BaSrGa2Sn2 (P4mm)

This crystal was built from BaSrGa2Al2 (P4mm) by replacing Al by Sn.

Method
Our DFT code relaxed the cell in r2SCAN, with our DFT code's soft PAW datasets, plane waves to 500 eV, Gaussian smearing of 0.1 eV. A copy was also relaxed with the hybrid HSE06 (our DFT code).

Computing times, on virtual CPUs of a shared AMD EPYC server
Method | k-points | One run
r2SCAN (our DFT code) | 9×9×5 | 68 s on 1 CPU
r2SCAN+SOC (our DFT code) | 9×9×5 | 2.7 min on 1 CPU
HSE06 (our DFT code) | 7×7×4 | 76 s on 4 CPUs
HISS (our DFT code) | 7×7×4 | 69 s on 4 CPUs
One run is the wall time to compute the 6-atom cell from scratch, at fixed geometry with those k-points, plus any analysis of its bands, orbitals and charges, which differs between methods.

The plasma energy is the unscreened one, from the bands' slopes on the Fermi surface, which was sampled on a fine grid of its own, and not on the k-mesh. It is not the plasmon's energy, which is shifted by transitions between bands. Among metals that have been measured, Drude fits to optical data mostly come within 10% of such values for simple and noble metals. They are up to about 40% lower for transition metals and their compounds, and lower still for strongly correlated ones. The mean over directions is a root mean square, and can be far from the value in any one direction: here the values in the basal plane and along c differ by a factor of up to 3.1. The resistivity is only the part that phonons cause in a perfect, ordered crystal, by the Boltzmann equation with harmonic phonons and no thermal expansion. In tests, half of 74 compounds measured 1.1 to 2 times r2SCAN's value, or 1.2 to 2.1 times PBEsol's, in part from their defects. A quarter measured more, carbides often several times as much, and a few about a third less than was computed. The mean over directions is the inverse of the mean conductivity, and is near a polycrystal's value. HSE06 tends to make a metal's bands too wide and its moments too large, so a GGA is often nearer to measurement.

Structure
Tetragonal, P4mm (No. 99), with a = 4.940 Å, c = 7.607 Å
Sn 2c (0, 1/2, 0.670)
Ga 1a (0, 0, 0.459), 1b (1/2, 1/2, 0.888)
Sr 1b (1/2, 1/2, 0.359)
Ba 1a (0, 0, 0.996)

Properties
Property | r2SCAN | HSE06
Formation energy (eV/atom) | −0.428 | −0.406
Volume per atom (Å³) | 30.95 | 31.27
Resistivity from phonons at 300 K (mean over directions), in μΩ cm | 60.2 | n/a
Drude plasma energy (mean over directions), in eV | 4.35 | n/a

It has no band gap in r2SCAN. It has none in HSE06 or HISS either. LDA in the program GPAW disagrees on the volume per atom, giving 28.53 Å³.

Stability
At 0 K, r2SCAN finds no imaginary vibration in a supercell of 108 atoms, though PBEsol in our DFT code finds almost no stiffness against one strain.